Relaxed structures: IrRhCu6

Hydrostatic pressure was applied to IrRhCu6. The atoms and the lattice relaxed at each pressure.

IrRhCu6 (P-6m2), relaxed in PBEsol (GPAW):
{"group": "P-6m2", "cell": {"a": 5.178, "c": 4.191}, "sites": [["Cu", "3j", 0.338, 0.169, 0], ["Cu", "3k", 0.5012, 0.0024, 0.5], ["Ir", "1c", "1/3", "2/3", 0], ["Rh", "1b", 0, 0, 0.5]]}

IrRhCu6 (P-6m2), at 4 GPa, relaxed in PBEsol (GPAW):
{"group": "P-6m2", "cell": {"a": 5.145, "c": 4.164}, "sites": [["Cu", "3j", 0.3383, 0.1692, 0], ["Cu", "3k", 0.5016, 0.0031, 0.5], ["Ir", "1c", "1/3", "2/3", 0], ["Rh", "1b", 0, 0, 0.5]]}

IrRhCu6 (P-6m2), at 8 GPa, relaxed in PBEsol (GPAW):
{"group": "P-6m2", "cell": {"a": 5.116, "c": 4.138}, "sites": [["Cu", "3j", 0.3386, 0.1693, 0], ["Cu", "3k", 0.5019, 0.0037, 0.5], ["Ir", "1c", "1/3", "2/3", 0], ["Rh", "1b", 0, 0, 0.5]]}

IrRhCu6 (P-6m2), at 12 GPa, relaxed in PBEsol (GPAW):
{"group": "P-6m2", "cell": {"a": 5.089, "c": 4.116}, "sites": [["Cu", "3j", 0.3389, 0.1694, 0], ["Cu", "3k", 0.5021, 0.0043, 0.5], ["Ir", "1c", "1/3", "2/3", 0], ["Rh", "1b", 0, 0, 0.5]]}
